Relaxed structures: Si

In pure Si, a fraction x of the Si atoms was replaced by Ge. Every composition used one cell of 8 atoms, and the atoms and the lattice relaxed.

Si (Ia-3), relaxed in BEEF-vdW (VASP):
{"group": "Ia-3", "cell": {"a": 6.66}, "sites": [["Si", "16c", 0.1491, 0.1491, 0.1491]]}

Si5Ge3 (P1), relaxed in r2SCAN (our DFT code):
8
Lattice="-3.3739 3.3769 3.3784 3.3778 -3.3728 3.3782 3.3777 3.3766 -3.3742" pbc="T T T"
Ge 2.37 1.04 -0.979
Si 4.389 -0.985 1.003
Ge 2.38 4.364 0.987
Si 1.028 1.015 1.056
Si 1.027 -0.996 2.341
Si 4.351 1.002 2.353
Si 2.364 2.352 2.394
Ge 2.369 -1.019 4.375

Si5Ge3 (P1), relaxed in HSE06 (our DFT code):
8
Lattice="-3.3664 3.3687 3.3704 3.3699 -3.3654 3.3707 3.3699 3.3689 -3.3671" pbc="T T T"
Ge 2.366 1.039 -0.975
Si 4.376 -0.981 0.998
Ge 2.375 4.35 0.98
Si 1.025 1.011 1.055
Si 1.025 -0.992 2.336
Si 4.337 0.996 2.347
Si 2.36 2.347 2.39
Ge 2.365 -1.015 4.365

SiGe (Iba2), relaxed in BEEF-vdW (VASP):
{"group": "Iba2", "cell": {"a": 6.87, "b": 6.875, "c": 6.873}, "sites": [["Ge", "8c", 0.1524, 0.1058, 0.6494], ["Si", "8c", 0.1464, 0.4047, 0.8506]]}

SiGe (Iba2), relaxed in HISS (our DFT code):
{"group": "Iba2", "cell": {"a": 6.747, "b": 6.755, "c": 6.752}, "sites": [["Ge", "8c", 0.1514, 0.1046, 0.6496], ["Si", "8c", 0.1479, 0.4035, 0.8504]]}

SiGe (Iba2), relaxed in LDA (SIESTA):
{"group": "Iba2", "cell": {"a": 6.748, "b": 6.752, "c": 6.748}, "sites": [["Ge", "8c", 0.1501, 0.1068, 0.6481], ["Si", "8c", 0.1462, 0.4029, 0.8519]]}

SiGe7 (R3), relaxed in HSE06 (our DFT code):
{"group": "R3", "cell": {"a": 9.769, "c": 5.996}, "sites": [["Ge", "3a", 0, 0, 0.1961], ["Ge", "9b", 0.0342, 0.2673, 0.2643], ["Ge", "9b", 0.1013, 0.6962, 0.4033], ["Si", "3a", 0, 0, 0.8011]]}

Ge (Ia-3), relaxed in HSE06 (our DFT code):
{"group": "Ia-3", "cell": {"a": 6.961}, "sites": [["Ge", "16c", 0.1492, 0.1492, 0.1492]]}

Ge (Ia-3), relaxed in HISS (our DFT code):
{"group": "Ia-3", "cell": {"a": 6.916}, "sites": [["Ge", "16c", 0.1496, 0.1496, 0.1496]]}

Ge (Ia-3), relaxed in LDA (SIESTA):
{"group": "Ia-3", "cell": {"a": 6.941}, "sites": [["Ge", "16c", 0.1481, 0.1481, 0.1481]]}
